Relaxed structures: AlCu

Films of AlCu with (10-11) faces were cut to different thicknesses. Each has the bulk's composition, and bare surfaces. Indices refer to the conventional cell of the ordered crystal (R-3m). On the cubic axes of the simpler crystal in which Al and Cu aren't told apart, (10-11) is of the type {533}. The in-plane lattice was held at the bulk's, and all atoms relaxed.

The (10-11) surface of AlCu (R-3m), 4.8 Å film, relaxed in PBE (VASP):
8
Lattice="8.4777 -0.0075 0 -0.4563 2.7514 0 0 0 17.2256" pbc="T T F"
Al 1.842 0.306 6.88
Cu 3.608 2.012 7.061
Al 7.388 2.639 7.746
Cu 5.63 0.934 8.079
Cu 3.301 0.547 9.146
Al 1.086 1.594 9.479
Cu 4.866 2.22 10.164
Al 7.088 1.175 10.345

The (10-11) surface of AlCu (R-3m), 7.2 Å film, relaxed in PBE (VASP):
12
Lattice="8.4777 -0.0075 0 -0.4563 2.7514 0 0 0 19.6256" pbc="T T F"
Al 2.173 0.36 6.842
Cu 3.938 2.067 7.218
Al 7.707 2.692 7.692
Cu 5.985 0.993 8.206
Cu 3.688 0.612 9.264
Al 1.43 1.651 9.324
Al 7.499 1.244 10.302
Cu 5.241 2.283 10.362
Cu 2.944 1.902 11.42
Al 1.222 0.203 11.934
Cu 4.991 0.828 12.408
Al 6.756 2.534 12.783

The (10-11) surface of AlCu (R-3m), 9.6 Å film, relaxed in PBE (VASP):
16
Lattice="8.4777 -0.0075 0 -0.4563 2.7514 0 0 0 22.0257" pbc="T T F"
Al 2.507 0.416 6.77
Cu 4.214 2.112 7.369
Al 0.026 0.004 7.659
Cu 6.328 1.049 8.294
Al 1.835 1.718 9.237
Cu 4.09 0.678 9.43
Al 7.884 1.307 10.272
Cu 5.644 2.35 10.53
Cu 3.284 1.958 11.496
Al 1.5 0.249 11.754
Cu 5.294 0.878 12.596
Al 7.093 2.59 12.788
Cu 3.056 0.507 13.732
Al 0.881 1.56 14.367
Cu 4.713 2.195 14.657
Al 6.878 1.141 15.256
